Relaxed structures from a DFT study of Zn on Ge's site in GeO2 (P3121)

They can include metastable forms and reference structures, such as a clean host or a free molecule. Learned potentials proposed many of the starting structures, and made any amorphous part.

A periodic cell (Ge53O108Zn, atomic moments summing to 1.7 μB), relaxed in r2SCAN:
162
Lattice="7.4813 -4.3193 -11.3487 0 8.6387 -11.3487 7.4813 4.3193 11.3487" pbc="T T T"
O 8.045 2.573 -17.505
Ge 6.365 2.383 -17.019
O 5.743 3.956 -16.541
O 6.163 1.329 -15.617
O 3.699 5.659 -15.625
O 8.677 5.659 -15.636
Ge 9.712 4.323 -15.15
Ge 7.209 0.001 -15.132
Ge 4.734 4.324 -15.137
O 8.67 2.995 -14.656
O 6.181 7.309 -14.651
O 11.177 7.302 -14.638
O 10.731 4.676 -13.751
O 8.223 0.378 -13.736
O 5.749 4.684 -13.738
Ge 8.845 1.95 -13.241
Ge 11.363 6.237 -13.241
Ge 6.37 6.255 -13.244
O 5.542 1.709 -12.752
O 8.045 6.02 -12.757
O 3.062 6.007 -12.745
O 8.021 2.676 -11.858
O 5.553 6.949 -11.842
O 10.542 6.932 -11.84
Ge 8.834 -1.806 -11.375
Ge 6.354 2.421 -11.355
Ge 8.865 6.711 -11.355
Ge 11.344 2.37 -11.341
Ge 3.875 6.729 -11.346
O 8.186 -0.223 -10.927
O 10.726 3.943 -10.854
O 5.71 3.988 -10.877
O 3.226 8.316 -10.898
O 8.243 8.281 -10.862
O 13.24 8.249 -10.846
O 8.592 -2.777 -9.926
O 11.148 1.303 -9.948
O 6.154 1.39 -9.934
O 13.653 5.614 -9.926
O 3.687 5.689 -9.932
O 8.678 5.657 -9.95
Ge 7.205 0.05 -9.478
Ge 4.719 4.345 -9.46
Ge 9.713 4.322 -9.46
Zn 2.014 8.648 -9.451
Ge 7.234 8.64 -9.457
Ge 12.223 8.641 -9.458
O 6.164 -1.284 -8.985
O 3.667 3.021 -8.966
O 8.666 2.998 -8.968
O 1.126 7.1 -8.991
O 6.193 7.306 -8.975
O 11.175 7.32 -8.96
O 8.219 0.379 -8.069
O 5.74 4.686 -8.06
O 10.723 4.689 -8.058
O 8.245 9 -8.054
O 13.245 9.033 -8.073
O 3.235 8.959 -8.015
Ge 6.376 -2.347 -7.586
Ge 8.855 1.94 -7.566
Ge 3.864 1.952 -7.574
Ge 6.37 6.254 -7.569
Ge 11.355 6.253 -7.566
Ge 1.36 6.13 -7.542
O 8.041 -2.598 -7.084
O 5.535 1.712 -7.079
O 10.525 1.694 -7.072
O 3.045 5.944 -7.064
O 8.039 6.012 -7.071
O 13.028 6.016 -7.077
O 5.55 -1.668 -6.179
O 10.546 -1.688 -6.167
O 3.032 2.626 -6.169
O 8.033 2.636 -6.165
O 13.023 2.614 -6.163
O 5.533 6.946 -6.176
O 10.534 6.948 -6.165
Ge 3.883 -1.916 -5.674
Ge 8.868 -1.914 -5.684
Ge 1.363 2.371 -5.674
Ge 6.36 2.396 -5.677
Ge 11.35 2.382 -5.67
Ge 3.863 6.69 -5.686
Ge 8.862 6.709 -5.673
O 3.249 -0.355 -5.164
O 8.238 -0.347 -5.188
O 0.74 3.942 -5.179
O 5.722 3.962 -5.189
O 10.724 3.953 -5.185
O 3.225 8.266 -5.22
O 8.221 8.274 -5.188
O 1.19 1.327 -4.258
O 6.176 1.337 -4.275
O 11.165 1.324 -4.268
O 3.684 5.663 -4.261
O 8.675 5.654 -4.27
O 6.182 9.971 -4.264
Ge 2.231 -0.002 -3.764
Ge 7.219 0.006 -3.789
Ge 12.213 -0.003 -3.78
Ge 4.717 4.321 -3.782
Ge 9.715 4.321 -3.783
Ge 7.218 8.634 -3.779
O 3.681 2.981 -3.302
O 8.672 2.991 -3.295
O 13.64 2.996 -3.298
O 6.173 7.304 -3.291
O 11.164 7.319 -3.299
O 8.676 11.621 -3.28
O 8.223 0.367 -2.381
O 13.223 0.365 -2.378
O 5.726 4.677 -2.379
O 10.728 4.688 -2.384
O 8.239 8.987 -2.381
O 3.223 0.375 -2.344
Ge 8.86 1.933 -1.893
Ge 13.841 1.939 -1.898
Ge 3.86 1.951 -1.878
Ge 6.36 6.245 -1.889
Ge 11.351 6.259 -1.897
Ge 8.867 10.554 -1.883
O 5.53 1.695 -1.389
O 10.532 1.694 -1.401
O 0.56 1.751 -1.413
O 3.031 6.014 -1.396
O 8.032 6.004 -1.4
O 5.548 10.308 -1.386
O 8.037 2.63 -0.495
O 13.025 2.625 -0.49
O 3.04 2.694 -0.499
O 5.534 6.928 -0.487
O 10.525 6.946 -0.495
O 8.04 11.242 -0.485
Ge 6.368 2.387 0.003
Ge 11.352 2.389 0
Ge 8.855 6.701 -0.002
Ge 6.375 10.992 0.019
O 5.734 3.953 0.493
O 10.718 3.953 0.489
O 8.216 8.262 0.498
O 6.193 1.336 1.411
O 11.175 1.324 1.395
O 8.667 5.647 1.403
Ge 4.716 4.297 1.894
Ge 9.712 4.321 1.893
Ge 7.208 8.594 1.91
O 3.683 2.953 2.371
O 8.675 2.988 2.386
O 6.153 7.257 2.367
O 5.712 4.656 3.308
O 10.728 4.698 3.286
O 8.192 8.867 3.357
Ge 3.877 1.909 3.782
Ge 8.866 1.932 3.789
Ge 6.353 6.224 3.786
O 5.557 1.695 4.275
O 10.543 1.711 4.273
O 8.021 5.968 4.291
O 8.048 2.622 5.193
Ge 6.373 2.387 5.679
O 5.747 3.957 6.17

A periodic cell (Ge53O108Zn, charge +2, atomic moments summing to 1.7 μB), relaxed in r2SCAN:
162
Lattice="7.4813 -4.3193 -11.3487 0 8.6387 -11.3487 7.4813 4.3193 11.3487" pbc="T T T"
O 8.032 2.654 -17.516
Ge 6.355 2.391 -16.978
O 5.728 3.959 -16.543
O 8.622 5.612 -15.637
O 3.713 5.677 -15.649
O 6.323 1.396 -15.507
Ge 7.211 -0.056 -15.128
Ge 4.725 4.34 -15.128
Ge 9.698 4.319 -15.136
O 8.714 2.906 -14.68
O 6.166 7.31 -14.653
O 11.186 7.239 -14.65
O 5.793 4.665 -13.765
O 10.69 4.636 -13.714
O 8.294 0.289 -13.599
Ge 6.406 6.239 -13.263
Ge 8.871 2.033 -13.176
Ge 11.384 6.191 -13.241
O 3.084 6.016 -12.82
O 8.097 6.021 -12.802
O 5.531 1.683 -12.746
Ge 8.787 -1.023 -12.256
O 7.968 2.7 -11.846
O 5.615 6.866 -11.828
O 10.593 6.891 -11.829
Ge 8.908 6.676 -11.381
Ge 3.878 6.799 -11.447
Ge 6.29 2.427 -11.338
O 3.355 8.408 -11.068
O 5.682 4 -10.885
O 8.344 8.274 -10.874
O 13.233 8.274 -10.879
O 8.356 -0.156 -10.828
O 10.727 3.89 -10.833
O 6.135 1.338 -9.955
O 8.685 5.644 -9.966
O 3.65 5.771 -9.996
O 11.147 1.226 -9.899
O 13.709 5.709 -9.906
Zn 4.331 9.072 -9.649
Ge 7.228 0.049 -9.472
Ge 4.663 4.425 -9.504
Ge 7.375 8.631 -9.464
Ge 12.236 8.634 -9.462
Ge 9.717 4.315 -9.444
O 6.308 -1.392 -9.072
O 1.54 8.525 -9.07
O 8.671 2.986 -8.959
O 3.654 3.073 -8.997
O 1.09 7.359 -8.96
O 6.191 7.42 -8.961
O 11.222 7.294 -8.946
O 8.222 0.374 -8.058
O 10.742 4.673 -8.053
O 5.699 4.765 -8.108
O 13.299 9 -8.092
O 8.297 9.048 -8.041
O 3.559 8.91 -7.915
Ge 6.419 -2.376 -7.601
Ge 8.878 1.932 -7.556
Ge 3.89 2.002 -7.614
Ge 6.379 6.292 -7.589
Ge 11.377 6.232 -7.545
Ge 1.408 6.128 -7.422
O 8.097 -2.594 -7.105
O 5.558 1.748 -7.112
O 10.55 1.677 -7.068
O 3.097 6.032 -7.075
O 8.056 6.056 -7.126
O 13.035 5.939 -6.992
O 5.603 -1.655 -6.212
O 3.058 2.698 -6.214
O 10.545 6.937 -6.159
O 5.585 7.002 -6.178
O 10.535 -1.63 -6.078
O 8.066 2.615 -6.148
O 13.034 2.628 -6.128
Ge 3.935 -1.907 -5.699
Ge 8.843 -1.917 -5.653
Ge 1.416 2.379 -5.695
Ge 6.38 2.407 -5.695
Ge 11.353 2.371 -5.655
Ge 8.865 6.706 -5.689
Ge 3.928 6.772 -5.673
O 3.269 -0.35 -5.22
O 8.219 -0.352 -5.173
O 10.729 3.941 -5.174
O 5.791 4.004 -5.237
O 3.226 8.308 -5.195
O 8.22 8.264 -5.193
O 0.809 3.96 -5.124
O 1.203 1.332 -4.296
O 11.168 1.303 -4.255
O 6.163 1.359 -4.284
O 8.651 5.636 -4.3
O 3.72 5.691 -4.294
O 6.23 9.981 -4.217
Ge 2.23 -0.03 -3.831
Ge 7.19 0.018 -3.786
Ge 12.195 -0.04 -3.775
Ge 4.765 4.343 -3.846
Ge 9.698 4.318 -3.79
Ge 7.244 8.614 -3.764
O 3.727 2.978 -3.443
O 8.658 2.99 -3.286
O 13.579 3.021 -3.283
O 6.165 7.31 -3.273
O 11.18 7.31 -3.312
O 8.649 11.633 -3.3
O 3.234 0.384 -2.442
O 8.195 0.368 -2.374
O 5.709 4.668 -2.387
O 10.715 4.686 -2.394
O 8.283 8.969 -2.384
O 13.162 0.338 -2.333
Ge 3.881 1.948 -2.013
Ge 8.868 1.92 -1.902
Ge 13.711 1.927 -1.882
Ge 6.359 6.229 -1.89
Ge 11.339 6.254 -1.906
Ge 8.879 10.557 -1.91
O 5.495 1.682 -1.378
O 10.53 1.679 -1.383
O 0.465 1.868 -1.445
O 8.034 5.986 -1.413
O 5.569 10.255 -1.394
O 3.001 5.935 -1.302
O 2.989 2.874 -0.77
O 8.049 2.591 -0.475
O 12.965 2.684 -0.488
O 5.54 6.878 -0.462
O 10.524 6.946 -0.5
O 8.057 11.229 -0.496
Ge 6.371 2.406 -0.039
Ge 11.303 2.398 0.035
Ge 8.85 6.705 -0.022
Ge 6.378 11.02 -0.023
Ge 3.89 6.635 0.079
O 5.747 3.929 0.543
O 10.661 3.964 0.495
O 8.191 8.27 0.454
O 6.178 1.221 1.321
O 11.175 1.325 1.429
O 8.635 5.687 1.405
Ge 9.681 4.368 1.907
Ge 7.189 8.618 1.854
Ge 4.731 4.242 1.961
O 3.845 2.774 2.406
O 8.652 3.029 2.418
O 6.137 7.328 2.405
O 8.264 8.997 3.233
O 5.725 4.682 3.347
O 10.733 4.746 3.272
Ge 8.929 1.979 3.81
Ge 6.349 6.261 3.803
Ge 3.941 1.891 3.988
O 10.614 1.727 4.233
O 8.04 6.068 4.25
O 5.665 1.814 4.352
O 8.169 2.648 5.258
Ge 6.5 2.432 5.771
O 5.834 3.991 6.246

A periodic cell (Ge53O108Zn, charge +4), relaxed in r2SCAN:
162
Lattice="7.4813 -4.3193 -11.3487 0 8.6387 -11.3487 7.4813 4.3193 11.3487" pbc="T T T"
O 7.993 2.469 -17.484
Ge 6.292 2.426 -16.974
O 5.764 4.01 -16.49
O 8.63 5.636 -15.607
O 3.732 5.739 -15.607
O 6.256 1.366 -15.53
Ge 9.718 4.334 -15.158
Ge 7.235 0 -15.13
Ge 4.719 4.38 -15.097
O 8.733 2.912 -14.702
O 11.209 7.223 -14.655
O 6.152 7.369 -14.626
O 8.343 0.3 -13.657
O 10.729 4.627 -13.742
O 5.733 4.731 -13.696
Ge 8.907 2.058 -13.189
Ge 11.432 6.177 -13.25
Ge 6.391 6.3 -13.247
O 3.003 5.941 -12.855
O 5.549 1.686 -12.771
O 8.053 6.027 -12.756
Ge 8.799 -1.017 -12.261
O 7.986 2.708 -11.868
O 10.621 6.894 -11.859
O 5.502 6.954 -11.836
Ge 3.838 6.532 -11.461
Ge 6.315 2.416 -11.362
Ge 8.955 6.664 -11.386
O 8.353 -0.124 -10.859
O 5.697 3.992 -10.896
O 10.713 3.967 -10.883
O 8.385 8.277 -10.91
O 13.274 8.262 -10.856
O 3.338 8.22 -10.829
O 6.155 1.352 -9.958
O 11.174 1.37 -9.902
O 3.677 5.677 -9.934
O 8.699 5.682 -9.944
O 13.805 5.71 -9.824
O 2.129 8.087 -9.771
Ge 7.245 0.058 -9.479
Ge 4.7 4.301 -9.481
Ge 9.719 4.323 -9.457
Zn 4.732 8.643 -9.469
Ge 7.522 8.641 -9.455
Ge 12.258 8.64 -9.456
O 6.332 -1.393 -9.09
O 2.128 9.167 -9.113
O 3.699 2.945 -9.014
O 8.679 2.989 -8.98
O 11.223 7.299 -8.979
O 6.247 7.451 -8.937
O 8.24 0.379 -8.066
O 5.712 4.725 -8.102
O 10.738 4.673 -8.061
O 13.274 9.017 -8.055
O 3.354 9.052 -8.081
O 8.381 9.006 -7.998
Ge 6.403 -2.354 -7.601
Ge 3.914 1.912 -7.6
Ge 8.89 1.942 -7.57
Ge 6.372 6.247 -7.563
Ge 11.354 6.243 -7.573
O 8.08 -2.576 -7.086
O 5.573 1.714 -7.068
O 10.556 1.674 -7.065
O 8.039 6.037 -7.111
O 13 5.965 -6.991
O 3.007 5.721 -6.792
Ge 1.316 5.333 -6.653
O 3.024 2.692 -6.268
O 5.461 7.045 -6.287
O 5.607 -1.602 -6.21
O 8.081 2.639 -6.165
O 10.535 6.959 -6.183
O 10.49 -1.624 -6.058
O 13.032 2.636 -6.141
Ge 3.952 -1.856 -5.664
Ge 1.426 2.259 -5.727
Ge 6.41 2.431 -5.68
Ge 11.35 2.383 -5.653
Ge 8.873 6.702 -5.685
Ge 8.788 -1.893 -5.626
Ge 3.9 6.675 -5.576
O 0.861 4.014 -5.26
O 3.245 -0.308 -5.172
O 8.2 -0.316 -5.155
O 5.801 4.035 -5.244
O 10.727 3.95 -5.171
O 3.192 8.249 -5.239
O 8.186 8.255 -5.228
O 8.658 5.645 -4.293
O 6.149 9.913 -4.287
O 11.192 1.318 -4.247
O 1.252 1.407 -4.214
O 6.184 1.422 -4.241
O 3.799 5.698 -4.115
Ge 12.197 -0.057 -3.814
Ge 2.234 -0.016 -3.756
Ge 7.197 0.07 -3.755
Ge 4.85 4.317 -3.786
Ge 9.7 4.322 -3.782
Ge 7.189 8.57 -3.809
O 3.809 2.929 -3.457
O 13.734 2.954 -3.383
O 8.66 2.998 -3.272
O 6.173 7.22 -3.32
O 11.192 7.327 -3.315
O 8.625 11.643 -3.305
O 13.242 0.31 -2.419
O 10.724 4.694 -2.391
O 8.196 8.955 -2.412
O 3.191 0.386 -2.327
O 8.195 0.386 -2.337
O 5.802 4.602 -2.328
Ge 3.904 1.958 -1.992
Ge 8.877 1.941 -1.88
Ge 13.77 1.895 -1.938
Ge 6.405 6.206 -1.886
Ge 11.349 6.261 -1.909
Ge 8.784 10.532 -1.939
O 10.538 1.686 -1.379
O 0.51 1.848 -1.431
O 8.078 6.004 -1.401
O 5.605 10.244 -1.356
O 5.46 1.587 -1.272
O 3.026 5.948 -1.3
O 3.01 2.919 -0.783
O 13.002 2.677 -0.571
O 8.04 2.606 -0.456
O 5.572 6.92 -0.493
O 10.553 6.971 -0.498
O 8.079 11.212 -0.476
Ge 6.373 2.396 -0.004
Ge 11.357 2.402 0.011
Ge 3.912 6.726 0.037
Ge 8.887 6.7 0.006
Ge 6.401 10.993 0.037
O 5.71 3.916 0.535
O 10.739 3.972 0.499
O 8.234 8.262 0.502
O 6.249 1.193 1.372
O 11.226 1.345 1.417
O 8.68 5.656 1.418
Ge 4.697 4.337 1.915
Ge 9.717 4.32 1.894
Ge 7.238 8.58 1.915
O 3.678 2.957 2.368
O 8.698 2.961 2.38
O 6.149 7.285 2.394
O 5.693 4.647 3.332
O 10.713 4.672 3.32
O 8.346 8.759 3.296
Ge 8.955 1.979 3.824
Ge 6.313 6.223 3.798
Ge 3.846 2.105 3.896
O 5.511 1.691 4.271
O 10.621 1.746 4.295
O 7.983 5.926 4.303
O 8.057 2.619 5.196
Ge 6.394 2.345 5.685
O 5.732 3.912 6.133

A periodic cell (Ge53O108Zn, charge -1, atomic moments summing to 0.9 μB), relaxed in r2SCAN:
162
Lattice="7.4813 -4.3193 -11.3487 0 8.6387 -11.3487 7.4813 4.3193 11.3487" pbc="T T T"
O 8.033 2.58 -17.465
Ge 6.352 2.391 -17.014
O 5.714 3.96 -16.537
O 6.133 1.335 -15.612
O 3.673 5.663 -15.627
O 8.658 5.655 -15.633
Ge 7.182 0.007 -15.132
Ge 4.712 4.332 -15.133
Ge 9.69 4.322 -15.129
O 6.176 7.3 -14.661
O 8.638 3.004 -14.626
O 11.151 7.307 -14.637
O 8.189 0.382 -13.733
O 5.73 4.687 -13.736
O 10.706 4.686 -13.728
Ge 8.823 1.943 -13.227
Ge 11.352 6.247 -13.237
Ge 6.354 6.258 -13.241
O 8.034 6.018 -12.761
O 5.518 1.718 -12.744
O 3.07 6.056 -12.742
O 8.003 2.658 -11.834
O 10.526 6.939 -11.836
O 5.567 6.963 -11.84
Ge 8.849 6.713 -11.357
Ge 8.789 -1.902 -11.328
Ge 6.33 2.423 -11.34
Ge 11.326 2.353 -11.328
Ge 3.866 6.844 -11.347
O 3.285 8.434 -10.962
O 8.172 -0.284 -10.904
O 5.694 3.993 -10.875
O 8.234 8.284 -10.858
O 13.192 8.262 -10.869
O 10.706 3.93 -10.85
O 8.467 -2.908 -9.954
O 13.592 5.609 -9.957
O 3.67 5.741 -9.96
O 8.662 5.656 -9.953
O 11.126 1.293 -9.929
O 6.13 1.373 -9.935
Ge 7.178 0.028 -9.481
Ge 9.696 4.323 -9.458
Ge 4.677 4.389 -9.483
Zn 2.151 8.649 -9.459
Ge 7.218 8.647 -9.457
Ge 12.207 8.646 -9.458
O 6.108 -1.272 -8.959
O 3.644 3.045 -8.986
O 8.645 3.002 -8.967
O 0.99 7.247 -8.958
O 6.184 7.313 -8.975
O 11.154 7.323 -8.963
O 8.182 0.382 -8.067
O 5.703 4.702 -8.074
O 10.701 4.695 -8.053
O 8.237 9.009 -8.058
O 3.294 8.858 -7.963
O 13.195 9.031 -8.049
Ge 6.368 -2.358 -7.589
Ge 8.827 1.938 -7.569
Ge 3.846 1.983 -7.589
Ge 1.316 6.238 -7.587
Ge 6.332 6.264 -7.565
Ge 11.338 6.262 -7.564
O 8.036 -2.585 -7.095
O 5.514 1.727 -7.086
O 10.499 1.7 -7.076
O 2.987 5.949 -7.065
O 8.007 6.02 -7.071
O 13.004 6.016 -7.064
O 5.545 -1.684 -6.171
O 10.554 -1.728 -6.169
O 3.017 2.641 -6.174
O 8.012 2.64 -6.167
O 13 2.616 -6.171
O 5.5 6.935 -6.164
O 10.506 6.949 -6.165
Ge 3.874 -1.916 -5.679
Ge 8.876 -1.929 -5.689
Ge 1.344 2.391 -5.687
Ge 6.338 2.399 -5.677
Ge 11.329 2.384 -5.675
Ge 3.812 6.7 -5.706
Ge 8.832 6.716 -5.676
O 3.226 -0.355 -5.189
O 8.248 -0.357 -5.189
O 0.708 3.951 -5.183
O 5.701 3.96 -5.18
O 10.702 3.954 -5.185
O 3.22 8.27 -5.175
O 8.206 8.283 -5.182
O 1.159 1.328 -4.291
O 6.17 1.325 -4.286
O 11.141 1.326 -4.274
O 3.653 5.662 -4.276
O 8.652 5.657 -4.273
O 6.177 9.991 -4.255
Ge 2.21 0.009 -3.788
Ge 7.215 -0.007 -3.802
Ge 12.191 -0.001 -3.784
Ge 4.679 4.324 -3.782
Ge 9.694 4.326 -3.784
Ge 7.215 8.658 -3.766
O 3.65 2.989 -3.287
O 8.65 2.997 -3.294
O 13.611 2.999 -3.304
O 6.17 7.326 -3.282
O 11.142 7.326 -3.294
O 8.658 11.634 -3.284
O 3.219 0.38 -2.392
O 8.205 0.37 -2.386
O 13.192 0.373 -2.381
O 5.703 4.69 -2.386
O 10.702 4.698 -2.383
O 8.248 9.008 -2.379
Ge 8.829 1.938 -1.891
Ge 13.828 1.943 -1.903
Ge 3.807 1.95 -1.856
Ge 6.338 6.253 -1.89
Ge 11.328 6.268 -1.892
Ge 8.875 10.58 -1.878
O 5.495 1.716 -1.4
O 10.502 1.704 -1.401
O 0.545 1.753 -1.449
O 3.014 6.013 -1.391
O 8.012 6.013 -1.4
O 5.542 10.335 -1.396
O 8.003 2.633 -0.495
O 13 2.637 -0.503
O 2.98 2.703 -0.499
O 5.513 6.926 -0.481
O 10.499 6.953 -0.491
O 8.033 11.239 -0.474
Ge 6.328 2.389 0
Ge 11.334 2.392 -0.002
Ge 8.827 6.716 0.002
Ge 6.365 11.013 0.019
O 5.698 3.951 0.507
O 10.697 3.959 0.485
O 8.183 8.273 0.497
O 6.182 1.341 1.41
O 11.153 1.331 1.397
O 8.645 5.654 1.401
Ge 4.675 4.267 1.917
Ge 9.696 4.332 1.892
Ge 7.181 8.63 1.913
O 3.667 2.919 2.399
O 8.662 2.998 2.388
O 6.133 7.285 2.369
O 5.697 4.664 3.305
O 10.708 4.725 3.281
O 8.179 8.941 3.333
Ge 3.867 1.809 3.78
Ge 8.851 1.941 3.791
Ge 6.332 6.234 3.772
O 5.568 1.689 4.274
O 10.528 1.713 4.269
O 8.005 5.998 4.267
O 8.036 2.635 5.195
Ge 6.355 2.394 5.675
O 5.728 3.964 6.169

A periodic cell (Ge53O108Zn, charge +1, atomic moments summing to 0.9 μB), relaxed in r2SCAN:
162
Lattice="7.4813 -4.3193 -11.3487 0 8.6387 -11.3487 7.4813 4.3193 11.3487" pbc="T T T"
O 8.039 2.61 -17.496
Ge 6.365 2.397 -16.98
O 5.741 3.961 -16.526
O 8.641 5.625 -15.683
O 3.714 5.69 -15.652
O 6.278 1.373 -15.524
Ge 7.199 -0.056 -15.134
Ge 9.694 4.325 -15.148
Ge 4.725 4.352 -15.129
O 8.671 2.943 -14.661
O 6.2 7.301 -14.697
O 11.144 7.253 -14.637
O 5.783 4.684 -13.759
O 10.669 4.655 -13.713
O 8.283 0.299 -13.603
Ge 6.405 6.262 -13.279
Ge 8.865 2.043 -13.18
Ge 11.338 6.213 -13.217
O 3.069 5.989 -12.803
O 8.081 6.038 -12.779
O 5.519 1.726 -12.749
Ge 8.759 -1.021 -12.26
O 5.598 6.943 -11.88
O 7.971 2.69 -11.832
O 10.545 6.941 -11.821
Ge 3.88 6.842 -11.472
Ge 8.858 6.744 -11.357
Ge 11.363 2.354 -11.275
Ge 6.282 2.472 -11.346
O 3.274 8.451 -11.242
O 10.717 3.935 -10.857
O 5.682 4.053 -10.898
O 8.255 8.32 -10.863
O 13.237 8.278 -10.853
O 8.317 -0.17 -10.825
O 6.119 1.394 -9.956
O 8.676 5.685 -9.954
O 3.697 5.848 -9.992
O 11.133 1.297 -9.884
O 13.68 5.684 -9.896
Ge 7.199 0.096 -9.472
Ge 9.716 4.359 -9.459
Ge 4.68 4.477 -9.498
Ge 12.234 8.675 -9.452
Zn 2.933 8.903 -9.548
Ge 7.258 8.687 -9.449
O 6.246 -1.317 -9.051
O 8.675 3.028 -8.973
O 3.658 3.124 -9.004
O 1.24 7.062 -9.042
O 6.206 7.367 -8.963
O 11.213 7.34 -8.937
O 1.01 8.381 -8.839
O 8.208 0.428 -8.072
O 10.741 4.709 -8.064
O 5.719 4.755 -8.097
O 8.278 9.043 -8.052
O 13.269 9.068 -8.072
O 3.361 8.979 -7.794
Ge 6.425 -2.319 -7.595
Ge 3.886 2.041 -7.627
Ge 8.873 1.98 -7.569
Ge 6.383 6.296 -7.573
Ge 1.358 6.09 -7.46
Ge 11.372 6.267 -7.548
O 8.117 -2.455 -7.143
O 10.539 1.708 -7.072
O 5.55 1.772 -7.12
O 8.052 6.031 -7.081
O 3.045 5.933 -7.033
O 13.033 5.985 -7.013
O 5.596 -1.638 -6.193
O 3.038 2.693 -6.216
O 8.055 2.664 -6.164
O 5.55 6.968 -6.167
O 10.611 -1.609 -6.065
O 13.029 2.62 -6.137
O 10.546 6.954 -6.148
Ge 3.923 -1.901 -5.711
Ge 8.913 -1.881 -5.675
Ge 1.39 2.374 -5.711
Ge 6.375 2.423 -5.7
Ge 11.349 2.381 -5.654
Ge 3.887 6.715 -5.675
Ge 8.866 6.721 -5.674
O 3.245 -0.345 -5.246
O 8.29 -0.318 -5.158
O 5.757 3.999 -5.216
O 10.736 3.954 -5.163
O 3.238 8.265 -5.169
O 8.22 8.282 -5.186
O 0.799 3.951 -5.122
O 1.181 1.331 -4.304
O 6.173 1.35 -4.31
O 11.16 1.311 -4.258
O 3.701 5.679 -4.253
O 8.671 5.666 -4.272
O 6.215 9.993 -4.235
Ge 2.215 -0.027 -3.851
Ge 12.17 -0.051 -3.793
Ge 7.216 0.025 -3.802
Ge 4.74 4.328 -3.814
Ge 9.699 4.328 -3.782
Ge 7.226 8.63 -3.766
O 3.708 2.967 -3.396
O 8.649 3.004 -3.297
O 13.57 3.02 -3.283
O 6.161 7.309 -3.287
O 11.164 7.334 -3.308
O 8.653 11.621 -3.312
O 3.243 0.369 -2.48
O 13.147 0.326 -2.353
O 8.175 0.39 -2.362
O 5.713 4.67 -2.379
O 10.715 4.701 -2.384
O 8.244 8.982 -2.371
Ge 3.87 1.919 -1.974
Ge 13.691 1.914 -1.896
Ge 8.816 1.955 -1.887
Ge 6.349 6.238 -1.895
Ge 11.323 6.277 -1.902
Ge 8.869 10.563 -1.903
O 5.494 1.684 -1.373
O 10.486 1.714 -1.384
O 0.444 1.861 -1.444
O 8.024 6.01 -1.408
O 5.524 10.284 -1.37
O 2.994 5.949 -1.3
O 2.948 2.838 -0.741
O 7.993 2.671 -0.497
O 12.948 2.674 -0.502
O 5.526 6.918 -0.483
O 10.506 6.973 -0.5
O 8.025 11.25 -0.514
Ge 6.331 2.405 0.006
Ge 11.281 2.421 0.023
Ge 8.833 6.729 -0.013
Ge 6.364 11.016 0.003
O 5.648 3.95 0.495
O 10.669 3.997 0.49
O 8.173 8.286 0.478
O 11.163 1.348 1.416
O 6.183 1.356 1.417
O 8.631 5.701 1.41
Ge 4.68 4.261 1.941
Ge 9.684 4.383 1.905
Ge 7.172 8.604 1.893
O 3.706 2.876 2.434
O 8.67 3.038 2.408
O 6.105 7.292 2.38
O 5.702 4.662 3.327
O 10.741 4.783 3.256
O 8.2 8.88 3.322
Ge 8.909 1.969 3.793
Ge 6.328 6.239 3.787
Ge 3.965 1.918 3.933
O 10.599 1.728 4.227
O 5.682 1.795 4.31
O 8.014 6.021 4.255
O 8.155 2.663 5.24
Ge 6.482 2.431 5.739
O 5.803 3.984 6.223
